Relaxed structures: La2Zn17

A uniaxial stress strained La2Zn17 along [1-100]. Positive strain is tensile. The atoms and the rest of the lattice relaxed, so that the only stress is the imposed one.

La2Zn17 (R-3m), relaxed in PBE (VASP):
{"group": "R-3m", "cell": {"a": 9.132, "c": 13.335}, "sites": [["La", "6c", 0, 0, 0.3365], ["Zn", "6c", 0, 0, 0.0982], ["Zn", "9d", 0, 0.5, 0.5], ["Zn", "18f", 0, 0.2904, 0], ["Zn", "18h", 0.0062, 0.5031, 0.154]]}

La2Zn17 (R-3m), +0.75% uniaxial strain along [1-100], relaxed in PBE (VASP):
{"group": "C2/m", "cell": {"a": 10.347, "b": 9.112, "c": 6.923, "beta": 99.0}, "sites": [["La", "4i", 0.1637, 0.5, 0.3375], ["Zn", "2c", 0, 0, 0.5], ["Zn", "4e", 0.25, 0.25, 0], ["Zn", "4g", 0, 0.2902, 0], ["Zn", "4i", 0.0981, 0, 0.9014], ["Zn", "4i", 0.1504, 0.5, 0.8401], ["Zn", "8j", 0.0943, 0.2546, 0.6511], ["Zn", "8j", 0.1453, 0.1453, 0.2902]]}

La2Zn17 (R-3m), +1.5% uniaxial strain along [1-100], relaxed in PBE (VASP):
{"group": "C2/m", "cell": {"a": 10.359, "b": 9.094, "c": 6.95, "beta": 98.54}, "sites": [["La", "4i", 0.164, 0.5, 0.3383], ["Zn", "2c", 0, 0, 0.5], ["Zn", "4e", 0.25, 0.25, 0], ["Zn", "4g", 0, 0.29, 0], ["Zn", "4i", 0.0979, 0, 0.901], ["Zn", "4i", 0.1499, 0.5, 0.8404], ["Zn", "8j", 0.0941, 0.2546, 0.6513], ["Zn", "8j", 0.1454, 0.1454, 0.29]]}

La2Zn17 (R-3m), +2.25% uniaxial strain along [1-100], relaxed in PBE (VASP):
{"group": "C2/m", "cell": {"a": 10.371, "b": 9.076, "c": 6.977, "beta": 98.09}, "sites": [["La", "4i", 0.1641, 0.5, 0.3391], ["Zn", "2c", 0, 0, 0.5], ["Zn", "4e", 0.25, 0.25, 0], ["Zn", "4g", 0, 0.2897, 0], ["Zn", "4i", 0.0978, 0, 0.9005], ["Zn", "4i", 0.1493, 0.5, 0.8405], ["Zn", "8j", 0.0939, 0.2546, 0.6516], ["Zn", "8j", 0.1455, 0.1455, 0.2899]]}

La2Zn17 (R-3m), +2.25% uniaxial strain along [1-100], other dimensions held, relaxed in PBE (VASP):
{"group": "C2/m", "cell": {"a": 10.397, "b": 9.132, "c": 6.987, "beta": 98.27}, "sites": [["La", "4i", 0.164, 0.5, 0.3385], ["Zn", "2c", 0, 0, 0.5], ["Zn", "4e", 0.25, 0.25, 0], ["Zn", "4g", 0, 0.2895, 0], ["Zn", "4i", 0.0978, 0, 0.9008], ["Zn", "4i", 0.1496, 0.5, 0.8402], ["Zn", "8j", 0.094, 0.2546, 0.6515], ["Zn", "8j", 0.1453, 0.1453, 0.2897]]}
